Na2CuW2O8 (P-1)

This crystal was derived from Li2CuW2O8 (P-1) by replacing Li by Na.

How was it computed?
We optimised the atoms and lattice with plane-wave PBE in VASP, keeping the symmetry. We then ran r2SCAN (VASP) on the result. For comparison we relaxed it with the machine-learned potential SevenNet-0.

Computing times, on virtual CPUs of a shared server
Method | k-points | One run
PBE (VASP) | 5×5×5 | 2.4 min on 8 CPUs
r2SCAN (VASP) | 5×5×5 | 6 min on 16 CPUs
SevenNet-0 | n/a | under 1 s on 1 CPU
One run is the wall time to compute the 13-atom cell from scratch, at fixed geometry with those k-points, plus any analysis of its bands, orbitals and charges, which differs between methods.

Spin-orbit coupling is left out of the properties listed below, though the crystal holds W. The spins were started parallel, and another order may lie lower.

What does the calculation predict?
Property | Method and value
Band gap (eV) | PBE gives 0.54, r2SCAN gives 1.22
Formation energy (eV/atom) | PBE gives −1.866
Spin moment per atom (μB) | PBE gives 0.08, r2SCAN gives 0.08
Volume per atom (Å³) | PBE gives 12.78, SevenNet-0 gives 12.87

In PBE the valence edge is mainly O p and Cu d; the conduction edge is mainly Cu d and O p. In Quantum ESPRESSO, PBE converged to another spin state. Local-orbital LDA+U in the program SIESTA has no result, as its relaxation didn't settle in 14 steps.

What is known of its stability?
At 0 K, SevenNet-0 finds no imaginary vibration in a supercell of 26 atoms.

Where are the atoms?
The crystal is triclinic (P-1). Its primitive cell in POSCAR format:
Na2CuW2O8
1.0
5.3336 -0.09 0.1355
2.1067 5.2128 0.117
0.7285 1.7619 5.976
Na O Cu W
2 8 1 2
Direct
0.9303 0.6146 0.209
0.0697 0.3854 0.791
0.707 0.7293 0.8791
0.1239 0.799 0.6358
0.293 0.2707 0.1209
0.6398 0.8081 0.4374
0.7134 0.2438 0.8113
0.8761 0.201 0.3642
0.2866 0.7562 0.1887
0.3602 0.1919 0.5626
0.5 0.5 0
0.2848 0.9648 0.3571
0.7152 0.0352 0.6429